Relaxed structures: Al2B2N3As

In Al2B2N3As, every Al atom was replaced by Ga or In. Each began in the structure of Al2B2N3As, and the atoms and the lattice relaxed within its symmetry.

Al2B2N3As (Imm2), unstable to distortion according to a learned potential, relaxed in rev-vdW-DF2 (VASP):
{"group": "Imm2", "cell": {"a": 3.039, "b": 12.138, "c": 5.304}, "sites": [["Al", "4d", 0, 0.2544, 0.855], ["As", "2b", 0, 0.5, 0.8095], ["B", "2a", 0, 0, 0.0888], ["B", "2b", 0, 0.5, 0.1944], ["N", "2a", 0, 0, 0.8165], ["N", "4d", 0, 0.2742, 0.1904]]}

Ga2B2N3As (Imm2), unstable to distortion according to a learned potential, relaxed in rev-vdW-DF2 (VASP):
{"group": "Imm2", "cell": {"a": 3.095, "b": 11.473, "c": 5.346}, "sites": [["As", "2b", 0, 0.5, 0.1979], ["B", "2a", 0, 0, 0.9174], ["B", "2b", 0, 0.5, 0.8045], ["Ga", "4d", 0, 0.2559, 0.145], ["N", "2a", 0, 0, 0.1829], ["N", "4d", 0, 0.2961, 0.8036]]}

In2B2N3As (Imm2), unstable to distortion according to a learned potential, relaxed in rev-vdW-DF2 (VASP):
{"group": "Imm2", "cell": {"a": 3.283, "b": 9.622, "c": 6.791}, "sites": [["As", "2b", 0, 0.5, 0.7378], ["B", "2a", 0, 0, 0.0691], ["B", "2b", 0, 0.5, 0.2395], ["In", "4d", 0, 0.2477, 0.8658], ["N", "2a", 0, 0, 0.8645], ["N", "4d", 0, 0.3421, 0.1788]]}

Ga2B2N3As (Imm2), held on the lattice of Al2B2N3As, relaxed in r2SCAN+rVV10 (VASP):
{"group": "Imm2", "cell": {"a": 3.021, "b": 12.49, "c": 5.276}, "sites": [["As", "2b", 0, 0.5, 0.2034], ["B", "2a", 0, 0, 0.9237], ["B", "2b", 0, 0.5, 0.816], ["Ga", "4d", 0, 0.2547, 0.1339], ["N", "2a", 0, 0, 0.196], ["N", "4d", 0, 0.2891, 0.7966]]}

Ga2B2N3As (Imm2), held on the lattice of Al2B2N3As, relaxed in rev-vdW-DF2 (VASP):
{"group": "Imm2", "cell": {"a": 3.039, "b": 12.139, "c": 5.304}, "sites": [["As", "2b", 0, 0.5, 0.8019], ["B", "2a", 0, 0, 0.0807], ["B", "2b", 0, 0.5, 0.192], ["Ga", "4d", 0, 0.2573, 0.8584], ["N", "2a", 0, 0, 0.811], ["N", "4d", 0, 0.2924, 0.1988]]}
